Relaxed structures: Ag2CdSiSSe3

In Ag2CdSiSSe3, every Cd atom was replaced by Ca, Mn or Zn. Each began in the structure of Ag2CdSiSSe3, and the atoms and the lattice relaxed within its symmetry.

Ag2CdSiSSe3 (Cm), relaxed in PBEsol (VASP):
{"group": "Cm", "cell": {"a": 8.062, "b": 8.164, "c": 7.076, "beta": 124.21}, "sites": [["Ag", "4b", 0.0058, 0.2331, 0.9987], ["Cd", "2a", 0.002, 0.5, 0.5149], ["S", "2a", 0.3897, 0.5, 0.7318], ["Se", "2a", 0.3444, 0, 0.76], ["Se", "4b", 0.3901, 0.277, 0.2769], ["Si", "2a", 0.4992, 0.5, 0.5164]]}

Ag2CdSiSSe3 (Cm), relaxed in WC (GPAW):
{"group": "Cm", "cell": {"a": 8.048, "b": 8.153, "c": 7.088, "beta": 124.09}, "sites": [["Ag", "4b", 0.0061, 0.2327, 0.9988], ["Cd", "2a", 0.0017, 0.5, 0.5152], ["S", "2a", 0.3881, 0.5, 0.7305], ["Se", "2a", 0.3445, 0, 0.7596], ["Se", "4b", 0.3907, 0.2763, 0.2777], ["Si", "2a", 0.499, 0.5, 0.516]]}

Ag2CdSiSSe3 (Cm), relaxed in GAM (VASP):
{"group": "Cm", "cell": {"a": 8.321, "b": 8.393, "c": 7.434, "beta": 123.59}, "sites": [["Ag", "4b", 0.0028, 0.2356, 0.0007], ["Cd", "2a", 0.0049, 0.5, 0.5117], ["S", "2a", 0.3944, 0.5, 0.7203], ["Se", "2a", 0.333, 0, 0.7438], ["Se", "4b", 0.3943, 0.2838, 0.2893], ["Si", "2a", 0.0004, 0, 0.5184]]}

Ag2CaSiSSe3 (Cm), unstable to distortion according to a learned potential, relaxed in PBEsol (VASP):
{"group": "Cm", "cell": {"a": 9.0, "b": 8.656, "c": 6.704, "beta": 131.73}, "sites": [["Ag", "4b", 0.4912, 0.2664, 0.008], ["Ca", "2a", 0.4667, 0, 0.4135], ["S", "2a", 0.1079, 0, 0.2843], ["Se", "2a", 0.1698, 0.5, 0.215], ["Se", "4b", 0.1187, 0.2192, 0.7499], ["Si", "2a", 0.0088, 0, 0.4973]]}

Ag2CaSiSSe3 (Cm), unstable to distortion according to a learned potential, relaxed in r2SCAN (VASP):
{"group": "Cm", "cell": {"a": 9.008, "b": 8.716, "c": 6.815, "beta": 130.59}, "sites": [["Ag", "4b", 0.4941, 0.2632, 0.0025], ["Ca", "2a", 0.4682, 0, 0.4321], ["S", "2a", 0.0966, 0, 0.274], ["Se", "2a", 0.1744, 0.5, 0.2363], ["Se", "4b", 0.1198, 0.2159, 0.742], ["Si", "2a", 0.006, 0, 0.4943]]}

Ag2MnSiSSe3 (Cm), spin-polarized, relaxed in r2SCAN (VASP):
{"group": "Cm", "cell": {"a": 7.933, "b": 8.022, "c": 7.185, "beta": 123.31}, "sites": [["Ag", "4b", 0.0007, 0.2312, 0.9999], ["Mn", "2a", 0.0114, 0.5, 0.5198], ["S", "2a", 0.3802, 0.5, 0.7181], ["Se", "2a", 0.3457, 0, 0.7434], ["Se", "4b", 0.3941, 0.2692, 0.2898], ["Si", "2a", 0.0001, 0, 0.5135]]}

Ag2ZnSiSSe3 (Cm), relaxed in PBEsol (VASP):
{"group": "Cm", "cell": {"a": 7.679, "b": 7.799, "c": 7.15, "beta": 122.22}, "sites": [["Ag", "4b", 0.0003, 0.2306, 0.9998], ["S", "2a", 0.3742, 0.5, 0.7213], ["Se", "2a", 0.3551, 0, 0.7451], ["Se", "4b", 0.3934, 0.263, 0.2888], ["Si", "2a", 0.0007, 0, 0.5147], ["Zn", "2a", 0.0095, 0.5, 0.5159]]}

Ag2ZnSiSSe3 (Cm), relaxed in WC (GPAW):
{"group": "Cm", "cell": {"a": 7.673, "b": 7.793, "c": 7.165, "beta": 122.14}, "sites": [["Ag", "4b", 0.0003, 0.2301, 0], ["S", "2a", 0.3734, 0.5, 0.7204], ["Se", "2a", 0.3555, 0, 0.7449], ["Se", "4b", 0.3937, 0.2626, 0.2892], ["Si", "2a", 0.0009, 0, 0.5146], ["Zn", "2a", 0.0092, 0.5, 0.5159]]}

Ag2ZnSiSSe3 (Cm), relaxed in GAM (VASP):
{"group": "Cm", "cell": {"a": 7.922, "b": 8.021, "c": 7.498, "beta": 121.65}, "sites": [["Ag", "4b", 0.4995, 0.265, 0.0011], ["S", "2a", 0.3772, 0.5, 0.7103], ["Se", "2a", 0.3424, 0, 0.7319], ["Se", "4b", 0.3989, 0.2702, 0.3001], ["Si", "2a", 0.0001, 0, 0.5168], ["Zn", "2a", 0.0105, 0.5, 0.5129]]}

Ag2ZnSiSSe3 (Cm), held on the lattice of Ag2CdSiSSe3, relaxed in PBEsol (VASP):
{"group": "Cm", "cell": {"a": 8.062, "b": 8.164, "c": 7.076, "beta": 124.21}, "sites": [["Ag", "4b", 0.0009, 0.2352, 0.9993], ["S", "2a", 0.3785, 0.5, 0.7247], ["Se", "2a", 0.3514, 0, 0.7444], ["Se", "4b", 0.3928, 0.2658, 0.2879], ["Si", "2a", 0, 0, 0.5163], ["Zn", "2a", 0.0096, 0.5, 0.5146]]}

Ag2ZnSiSSe3 (Cm), held on the lattice of Ag2CdSiSSe3, relaxed in r2SCAN (VASP):
{"group": "Cm", "cell": {"a": 8.102, "b": 8.2, "c": 7.179, "beta": 123.81}, "sites": [["Ag", "4b", 0.0022, 0.2344, 0.0002], ["S", "2a", 0.3768, 0.5, 0.7182], ["Se", "2a", 0.3467, 0, 0.7395], ["Se", "4b", 0.396, 0.2678, 0.2933], ["Si", "2a", 0.0002, 0, 0.5167], ["Zn", "2a", 0.007, 0.5, 0.5128]]}
